Trigonal KLiSbNbO6 from first principles

KLiSbNbO6 was modelled from Li2TaNbO6 (R3; itself made from LiNbO3 by substitution) by replacing Ta by Sb, then replacing 50% of the Li by Na in an ordered pattern, then replacing Na by K.

PBE: plane-wave DFT, gave the structure
SevenNet-l3i5+D3(BJ): machine-learned potential, relaxed for itself
r2SCAN: meta-GGA DFT, relaxed for itself

Computing times, on virtual CPUs of a shared Intel Xeon (Granite Rapids) server
Method | k-points | One run
PBE | 6×6×6 | 48 s on 1 CPU
r2SCAN | 6×6×6 | 38 s on 1 CPU
SevenNet-l3i5+D3(BJ) | n/a | under 1 s on 1 CPU
One run is the wall time to compute the 10-atom cell from scratch, at fixed geometry with those k-points, plus any analysis of its bands, orbitals and charges, which differs between methods.

A machine-learned potential finds that this structure, once disturbed, distorts and gains at least 13 meV per atom. In PBE, the valence edge lies off the points of symmetry and was only roughly located, which at times puts the hole mass 10% or more off.

Property | PBE | SevenNet-l3i5+D3(BJ) | r2SCAN
Band gap (eV) | 2.42 | n/a | 3.30
Formation energy (eV/atom) | −1.985 | −2.048 | −2.218
Volume per atom (Å³) | 12.33 | 12.09 | 11.96
Bulk modulus (GPa) | n/a | 124 | n/a
Harmonic-mean electron mass (m_e) | 0.488 | n/a | n/a
Harmonic-mean hole mass (m_e) | 2.25 | n/a | n/a

In PBE the gap is indirect; the valence edge is mainly O p; the conduction edge is mainly Nb d, Sb s and O p.

At 0 K, SevenNet-l3i5+D3(BJ) finds no imaginary vibration in a supercell of 80 atoms.

The crystal is trigonal (R3). Its primitive cell in extended XYZ format, in Å:
10
Lattice="0 3.1926 -4.655 2.7648 -1.5963 -4.655 -2.7648 -1.5963 -4.655" pbc="T T T"
Li 0 0 -3.999
K 0 0 -10.39
O -1.258 -0.933 -5.611
O -0.18 1.556 -5.611
O 1.437 -0.622 -5.611
O 0.436 -1.599 -8.011
O 1.167 1.177 -8.011
O -1.603 0.422 -8.011
Nb 0 0 -13.852
Sb 0 0 -6.915

Li has 6 O at 2.25 to 2.42 Å; Nb has 6 O at 1.96 to 2.03 Å; Sb has 6 O at 1.99 to 2.04 Å.